Monoclinic Ba2Ir2S3O from first principles

Ba2Ir2S3O was built from BaIrO2 (Cmcm) by replacing 75% of the O by S in an ordered pattern.

How was it computed?
The geometry is from r2SCAN (our DFT code, 500 eV cutoff) under symmetry constraints. Single-point runs followed with the hybrid HSE06 (our DFT code). Values from PBEsol (our DFT code) and the machine-learned potential MACE-MPA-0 follow a separate relaxation.

Computing times, on virtual CPUs of a shared AMD EPYC server
Method | k-points | One run
r2SCAN (our DFT code) | 7×7×7 | 2.5 min on 1 CPU
r2SCAN (GPAW) | 7×7×7 | not given
PBEsol (our DFT code) | 7×7×7 | 1.7 min on 1 CPU
mBEEF (VASP) | 7×7×7 | not given
LAK (VASP) | 7×7×7 | not given
HSE06 (our DFT code) | 6×6×6 | 2.3 min on 6 CPUs
HISS (our DFT code) | 6×6×6 | 97 s on 6 CPUs
MACE-MPA-0 | n/a | under 1 s on 1 CPU
One run is the wall time to compute the 8-atom cell from scratch, at fixed geometry with those k-points, plus any analysis of its bands, orbitals and charges, which differs between methods.

A machine-learned potential finds that this structure, once disturbed, distorts and gains at least 29 meV per atom. The formation energy's elemental references include the S8 molecule. HSE06 tends to make a metal's bands too wide and its moments too large, so a GGA is often nearer to measurement. The density of states is a broadened average over interpolated bands, and can be 20% or more from the value at the Fermi level itself.

Where are the atoms?
The crystal is monoclinic, Pm (No. 6), with a = 6.113 Å, b = 5.452 Å, c = 6.272 Å, β = 116.5°. Its sites are S 1a (0.128, 0, 0.326), 1b (0.359, 1/2, 0.155), 1a (0.664, 0, 0.838); O 1b (0.901, 1/2, 0.719); Ba 1a (0.634, 0, 0.329), 1b (0.308, 1/2, 0.642); Ir 2c (0.004, 0.256, 0.995).

What is known of its stability?
At 0 K, PBEsol finds no imaginary vibration at the zone centre.

What does the calculation predict?
Property | Method and value
Formation energy (eV/atom) | r2SCAN gives −1.348, PBEsol gives −1.193, MACE-MPA-0 gives −1.143
Volume per atom (Å³) | r2SCAN gives 23.38, PBEsol gives 22.46, MACE-MPA-0 gives 22.82
Bulk modulus (GPa) | MACE-MPA-0 gives 52
Density of states within 0.4 eV of E_F (states/eV per atom) | r2SCAN gives 0.40, HSE06 gives 0.32, PBEsol gives 0.41

It has no band gap in r2SCAN. It has none in HSE06 or HISS either.